Relaxed structures: Ir3Co4

A uniaxial stress strained Ir3Co4 along [1-100]. Positive strain is tensile. Indices refer to the conventional cell of the ordered crystal (R3m). On the cubic axes of the simpler crystal in which Co and Ir aren't told apart, [1-100] is of the type <211>. The atoms and the rest of the lattice relaxed, so that the only stress is the imposed one.

Ir3Co4 (R3m), -2% uniaxial strain along [1-100], spin-polarized, relaxed in PBEsol:
{"group": "Cm", "cell": {"a": 4.45, "b": 2.639, "c": 14.574, "beta": 96.36}, "sites": [["Co", "2a", 0.0708, 0.5, 0.7127], ["Co", "2a", 0.2798, 0, 0.8455], ["Co", "2a", 0.3619, 0.5, 0.5804], ["Co", "2a", 0.4306, 0, 0.2899], ["Ir", "2a", 0.1458, 0, 0.4342], ["Ir", "2a", 0.2162, 0.5, 0.1474], ["Ir", "2a", 0.4949, 0.5, 0.9898]]}

Ir3Co4 (R3m), -1% uniaxial strain along [1-100], spin-polarized, relaxed in PBEsol:
{"group": "Cm", "cell": {"a": 4.495, "b": 2.63, "c": 14.544, "beta": 96.16}, "sites": [["Co", "2a", 0.0709, 0.5, 0.7127], ["Co", "2a", 0.281, 0, 0.8455], ["Co", "2a", 0.3609, 0.5, 0.5805], ["Co", "2a", 0.4302, 0, 0.2899], ["Ir", "2a", 0.1452, 0, 0.4342], ["Ir", "2a", 0.216, 0.5, 0.1474], ["Ir", "2a", 0.4959, 0.5, 0.9898]]}

Ir3Co4 (R3m), +1% uniaxial strain along [1-100], spin-polarized, relaxed in PBEsol:
{"group": "Cm", "cell": {"a": 4.586, "b": 2.614, "c": 14.479, "beta": 95.83}, "sites": [["Co", "2a", 0.0709, 0.5, 0.7127], ["Co", "2a", 0.2826, 0, 0.8454], ["Co", "2a", 0.3594, 0.5, 0.5806], ["Co", "2a", 0.4298, 0, 0.2899], ["Ir", "2a", 0.1444, 0, 0.4343], ["Ir", "2a", 0.2156, 0.5, 0.1473], ["Ir", "2a", 0.4973, 0.5, 0.9898]]}

Ir3Co4 (R3m), +2% uniaxial strain along [1-100], spin-polarized, relaxed in PBEsol:
{"group": "Cm", "cell": {"a": 4.632, "b": 2.608, "c": 14.445, "beta": 95.69}, "sites": [["Co", "2a", 0.0709, 0.5, 0.7127], ["Co", "2a", 0.2832, 0, 0.8453], ["Co", "2a", 0.3589, 0.5, 0.5806], ["Co", "2a", 0.4297, 0, 0.2899], ["Ir", "2a", 0.1441, 0, 0.4343], ["Ir", "2a", 0.2154, 0.5, 0.1473], ["Ir", "2a", 0.4978, 0.5, 0.9898]]}

Ir3Co4 (R3m), +2% uniaxial strain along [1-100], other dimensions held, spin-polarized, relaxed in PBEsol:
{"group": "Cm", "cell": {"a": 4.632, "b": 2.622, "c": 14.514, "beta": 96.11}, "sites": [["Co", "2a", 0.0695, 0.5, 0.7102], ["Co", "2a", 0.1401, 0, 0.4195], ["Co", "2a", 0.2184, 0.5, 0.1544], ["Co", "2a", 0.4294, 0, 0.2872], ["Ir", "2a", 0.0035, 0, 0.01], ["Ir", "2a", 0.2843, 0, 0.8528], ["Ir", "2a", 0.3548, 0.5, 0.5659]]}
